Relaxed structures: MnGaAlO4

One point defect at a time was put into MnGaAlO4: Al vacancy; Ga-on-Mn antisite; Al-on-Ga antisite. The perfect cell has 28 atoms. Its lattice was held, and the atoms relaxed.

MnGaAlO4 (Cmcm), spin-polarized, not the ground state, relaxed in r2SCAN:
{"group": "Cmcm", "cell": {"a": 5.841, "b": 8.868, "c": 6.063}, "sites": [["Al", "4c", 0, 0.3534, 0.75], ["Ga", "4c", 0, 0.349, 0.25], ["Mn", "4a", 0, 0, 0], ["O", "8f", 0, 0.2442, 0.5089], ["O", "8g", 0.2237, 0.4939, 0.75]]}

MnGaAlO4 (Cmcm), spin-polarized, not the ground state, relaxed in PBEsol:
{"group": "Cmcm", "cell": {"a": 5.818, "b": 8.859, "c": 6.055}, "sites": [["Al", "4c", 0, 0.3524, 0.75], ["Ga", "4c", 0, 0.3483, 0.25], ["Mn", "4a", 0, 0, 0], ["O", "8f", 0, 0.2414, 0.5087], ["O", "8g", 0.2255, 0.4939, 0.75]]}

MnGaAlO4 (Cmcm), spin-polarized, not the ground state, relaxed in r2SCAN+rVV10:
{"group": "Cmcm", "cell": {"a": 5.814, "b": 8.85, "c": 6.05}, "sites": [["Al", "4c", 0, 0.3532, 0.75], ["Ga", "4c", 0, 0.3486, 0.25], ["Mn", "4a", 0, 0, 0], ["O", "8f", 0, 0.2437, 0.509], ["O", "8g", 0.2243, 0.494, 0.75]]}

A neutral Al vacancy in MnGaAlO4 (Cmcm), 28-atom cell, spin-polarized, not the ground state, relaxed in r2SCAN:
{"group": "Imm2", "cell": {"a": 5.841, "b": 12.126, "c": 8.868}, "sites": [["Al", "2b", 0, 0.5, 0.6455], ["Al", "4d", 0, 0.2468, 0.3529], ["Ga", "2a", 0, 0, 0.3609], ["Ga", "2b", 0, 0.5, 0.3413], ["Ga", "4d", 0, 0.2371, 0.6594], ["Mn", "4d", 0, 0.1272, 0.0038], ["Mn", "4d", 0, 0.3785, 0.9874], ["O", "4c", 0.2264, 0.5, 0.9725], ["O", "4c", 0.2288, 0.5, 0.5049], ["O", "4d", 0, 0.1275, 0.2366], ["O", "4d", 0, 0.1321, 0.8007], ["O", "4d", 0, 0.3674, 0.2453], ["O", "4d", 0, 0.3747, 0.743], ["O", "8e", 0.2267, 0.2384, 0.4979]]}

A neutral Al vacancy in MnGaAlO4 (Cmcm), 28-atom cell, spin-polarized, not the ground state, relaxed in PBEsol:
{"group": "Imm2", "cell": {"a": 5.818, "b": 12.11, "c": 8.859}, "sites": [["Al", "2a", 0, 0, 0.3526], ["Al", "4d", 0, 0.2532, 0.6481], ["Ga", "2a", 0, 0, 0.6586], ["Ga", "2b", 0, 0.5, 0.64], ["Ga", "4d", 0, 0.2638, 0.3402], ["Mn", "4d", 0, 0.1214, 0.0129], ["Mn", "4d", 0, 0.3731, 0.9957], ["O", "4c", 0.224, 0, 0.0275], ["O", "4c", 0.2301, 0, 0.4945], ["O", "4d", 0, 0.1261, 0.2539], ["O", "4d", 0, 0.1323, 0.7575], ["O", "4d", 0, 0.3689, 0.1979], ["O", "4d", 0, 0.3727, 0.7656], ["O", "8e", 0.2285, 0.2623, 0.5022]]}

A neutral Al vacancy in MnGaAlO4 (Cmcm), 28-atom cell, spin-polarized, not the ground state, relaxed in r2SCAN+rVV10:
{"group": "Imm2", "cell": {"a": 5.814, "b": 12.101, "c": 8.85}, "sites": [["Al", "2b", 0, 0.5, 0.6461], ["Al", "4d", 0, 0.2468, 0.3526], ["Ga", "2a", 0, 0, 0.3611], ["Ga", "2b", 0, 0.5, 0.3408], ["Ga", "4d", 0, 0.2368, 0.6595], ["Mn", "4d", 0, 0.1269, 0.0036], ["Mn", "4d", 0, 0.3783, 0.9882], ["O", "4c", 0.2269, 0.5, 0.9738], ["O", "4c", 0.2292, 0.5, 0.5049], ["O", "4d", 0, 0.1274, 0.2361], ["O", "4d", 0, 0.1309, 0.7999], ["O", "4d", 0, 0.3673, 0.2444], ["O", "4d", 0, 0.3745, 0.7438], ["O", "8e", 0.2275, 0.2388, 0.4977]]}

A neutral Ga-on-Mn antisite in MnGaAlO4 (Cmcm), 28-atom cell, spin-polarized, not the ground state, relaxed in r2SCAN:
{"group": "C2/m", "cell": {"a": 15.023, "b": 5.841, "c": 8.868, "beta": 126.18}, "sites": [["Al", "4i", 0.1228, 0, 0.4754], ["Al", "4i", 0.1244, 0.5, 0.9756], ["Ga", "2d", 0, 0.5, 0.5], ["Ga", "4i", 0.1252, 0, 0.778], ["Ga", "4i", 0.1254, 0.5, 0.2774], ["Mn", "2a", 0, 0, 0], ["Mn", "4i", 0.2491, 0, 0.2501], ["O", "4i", 0.0038, 0, 0.2456], ["O", "4i", 0.0043, 0.5, 0.7394], ["O", "4i", 0.2438, 0, 0.4886], ["O", "4i", 0.2449, 0.5, 0.9873], ["O", "8j", 0.1192, 0.2287, 0.6128], ["O", "8j", 0.1248, 0.2774, 0.1177]]}

A neutral Ga-on-Mn antisite in MnGaAlO4 (Cmcm), 28-atom cell, spin-polarized, not the ground state, relaxed in PBEsol:
{"group": "C2/m", "cell": {"a": 15.004, "b": 5.818, "c": 8.859, "beta": 126.19}, "sites": [["Al", "4i", 0.1227, 0.5, 0.2713], ["Al", "4i", 0.1244, 0, 0.7741], ["Ga", "2a", 0, 0, 0], ["Ga", "4i", 0.1253, 0.5, 0.9718], ["Ga", "4i", 0.1256, 0, 0.4728], ["Mn", "2d", 0, 0.5, 0.5], ["Mn", "4i", 0.2486, 0.5, 0.7476], ["O", "4i", 0.0036, 0.5, 0.2648], ["O", "4i", 0.0042, 0, 0.7717], ["O", "4i", 0.2438, 0.5, 0.5021], ["O", "4i", 0.245, 0, 0.0057], ["O", "8j", 0.1191, 0.2692, 0.1257], ["O", "8j", 0.1248, 0.2244, 0.6319]]}

A neutral Ga-on-Mn antisite in MnGaAlO4 (Cmcm), 28-atom cell, spin-polarized, not the ground state, relaxed in r2SCAN+rVV10:
{"group": "C2/m", "cell": {"a": 14.992, "b": 5.814, "c": 8.85, "beta": 126.18}, "sites": [["Al", "4i", 0.1226, 0, 0.475], ["Al", "4i", 0.1242, 0.5, 0.975], ["Ga", "2d", 0, 0.5, 0.5], ["Ga", "4i", 0.1253, 0, 0.7785], ["Ga", "4i", 0.1254, 0.5, 0.2779], ["Mn", "2a", 0, 0, 0], ["Mn", "4i", 0.2489, 0, 0.25], ["O", "4i", 0.0038, 0, 0.245], ["O", "4i", 0.0043, 0.5, 0.738], ["O", "4i", 0.2436, 0, 0.488], ["O", "4i", 0.2448, 0.5, 0.9864], ["O", "8j", 0.1188, 0.2299, 0.6123], ["O", "8j", 0.1247, 0.2769, 0.1175]]}

A neutral Al-on-Ga antisite in MnGaAlO4 (Cmcm), 28-atom cell, spin-polarized, not the ground state, relaxed in r2SCAN:
{"group": "Imm2", "cell": {"a": 5.841, "b": 12.126, "c": 8.868}, "sites": [["Al", "2a", 0, 0, 0.3541], ["Al", "2a", 0, 0, 0.6456], ["Al", "2b", 0, 0.5, 0.6459], ["Al", "4d", 0, 0.2484, 0.3528], ["Ga", "2b", 0, 0.5, 0.3478], ["Ga", "4d", 0, 0.2496, 0.6507], ["Mn", "4d", 0, 0.1246, 0.0027], ["Mn", "4d", 0, 0.3753, 0.9985], ["O", "4c", 0.2183, 0, 0.5008], ["O", "4c", 0.2235, 0.5, 0.5051], ["O", "4d", 0, 0.1201, 0.7554], ["O", "4d", 0, 0.124, 0.2513], ["O", "4d", 0, 0.3697, 0.2435], ["O", "4d", 0, 0.3792, 0.7548], ["O", "8e", 0.2242, 0.2503, 0.4939]]}

A neutral Al-on-Ga antisite in MnGaAlO4 (Cmcm), 28-atom cell, spin-polarized, not the ground state, relaxed in PBEsol:
{"group": "Imm2", "cell": {"a": 5.818, "b": 12.11, "c": 8.859}, "sites": [["Al", "2a", 0, 0, 0.3532], ["Al", "2b", 0, 0.5, 0.3535], ["Al", "2b", 0, 0.5, 0.647], ["Al", "4d", 0, 0.2515, 0.6481], ["Ga", "2a", 0, 0, 0.6528], ["Ga", "4d", 0, 0.2505, 0.3487], ["Mn", "4d", 0, 0.1247, 0.0014], ["Mn", "4d", 0, 0.3754, 0.9972], ["O", "4c", 0.2199, 0.5, 0.4993], ["O", "4c", 0.2254, 0, 0.4948], ["O", "4d", 0, 0.1209, 0.2424], ["O", "4d", 0, 0.1301, 0.7593], ["O", "4d", 0, 0.3759, 0.7515], ["O", "4d", 0, 0.3798, 0.2418], ["O", "8e", 0.226, 0.2496, 0.5061]]}

A neutral Al-on-Ga antisite in MnGaAlO4 (Cmcm), 28-atom cell, spin-polarized, not the ground state, relaxed in r2SCAN+rVV10:
{"group": "Imm2", "cell": {"a": 5.814, "b": 12.101, "c": 8.85}, "sites": [["Al", "2a", 0, 0, 0.3538], ["Al", "2a", 0, 0, 0.6459], ["Al", "2b", 0, 0.5, 0.6461], ["Al", "4d", 0, 0.2484, 0.3525], ["Ga", "2b", 0, 0.5, 0.3475], ["Ga", "4d", 0, 0.2495, 0.651], ["Mn", "4d", 0, 0.1246, 0.0028], ["Mn", "4d", 0, 0.3753, 0.9985], ["O", "4c", 0.219, 0, 0.5008], ["O", "4c", 0.2241, 0.5, 0.505], ["O", "4d", 0, 0.1201, 0.756], ["O", "4d", 0, 0.124, 0.2507], ["O", "4d", 0, 0.3696, 0.2429], ["O", "4d", 0, 0.3792, 0.7553], ["O", "8e", 0.2248, 0.2503, 0.4939]]}
